Relaxed structures: TaV2Ru

Films of TaV2Ru with (110) faces were cut to different thicknesses. Each has the bulk's composition, and bare surfaces. The in-plane lattice was held at the bulk's, and all atoms relaxed.

The (110) surface of TaV2Ru (F-43m), 4.3 Å film, relaxed in r2SCAN:
8
Lattice="6.1279 0 0 0 4.3331 0 0 0 15.1533" pbc="T T F"
Ta 3.021 2.167 6.446
V 4.66 0 6.54
Ru 1.478 0 6.654
V 0.033 2.167 6.716
V 3.097 0 8.437
Ru 4.542 2.167 8.5
V 1.596 2.167 8.614
Ta 6.085 0 8.707

The (110) surface of TaV2Ru (F-43m), 4.3 Å film, relaxed in PBEsol:
8
Lattice="6.0906 0 0 0 4.3067 0 0 0 15.1533" pbc="T T F"
Ta 3.003 2.153 6.452
Ru 1.468 0 6.644
V 4.628 0 6.57
V 0.036 2.153 6.733
V 3.081 0 8.421
Ru 4.514 2.153 8.51
V 1.583 2.153 8.583
Ta 6.049 0 8.701

The (110) surface of TaV2Ru (F-43m), 6.5 Å film, relaxed in r2SCAN:
12
Lattice="6.1279 0 0 0 4.3331 0 0 0 17.3067" pbc="T T F"
V 4.641 0 6.469
Ta 3.046 2.167 6.465
Ru 1.538 0 6.641
V 0.016 2.167 6.587
V 3.055 0 8.653
Ta 6.075 0 8.653
V 1.545 2.167 8.653
Ru 4.547 2.167 8.653
Ru 1.538 0 10.666
V 0.016 2.167 10.719
V 4.641 0 10.838
Ta 3.046 2.167 10.842

The (110) surface of TaV2Ru (F-43m), 6.5 Å film, relaxed in PBEsol:
12
Lattice="6.0906 0 0 0 4.3067 0 0 0 17.3067" pbc="T T F"
V 4.605 0 6.499
Ta 3.027 2.153 6.48
Ru 1.527 0 6.646
V 0.011 2.153 6.607
V 3.048 0 8.653
Ta 6.045 0 8.653
V 1.541 2.153 8.653
Ru 4.523 2.153 8.653
Ru 1.527 0 10.661
V 0.011 2.153 10.7
V 4.605 0 10.808
Ta 3.027 2.153 10.827

The (110) surface of TaV2Ru (F-43m), 8.6 Å film, relaxed in r2SCAN:
16
Lattice="6.1279 0 0 0 4.3331 0 0 0 19.46" pbc="T T F"
V 4.651 0 6.467
Ta 3.068 2.167 6.455
Ru 1.537 0 6.609
V 0.024 2.167 6.622
V 3.051 0 8.576
V 1.523 2.167 8.633
Ru 4.565 2.167 8.619
Ta 6.093 0 8.673
Ru 1.502 0 10.841
V 4.587 0 10.827
Ta 3.029 2.167 10.787
V 6.115 2.167 10.884
V 3.088 0 12.838
Ru 4.601 2.167 12.851
Ta 0.004 0 13.006
V 1.587 2.167 12.993

The (110) surface of TaV2Ru (F-43m), 8.6 Å film, relaxed in PBEsol:
16
Lattice="6.0906 0 0 0 4.3067 0 0 0 19.46" pbc="T T F"
V 4.608 0 6.517
Ta 3.044 2.153 6.481
Ru 1.518 0 6.615
V 0.019 2.153 6.644
V 3.044 0 8.584
V 1.52 2.153 8.631
Ru 4.545 2.153 8.64
Ta 6.064 0 8.678
Ru 1.5 0 10.82
V 4.565 0 10.829
Ta 3.019 2.153 10.782
V 6.09 2.153 10.876
V 3.064 0 12.816
Ru 4.563 2.153 12.845
V 1.563 2.153 12.943
Ta 6.089 0 12.979
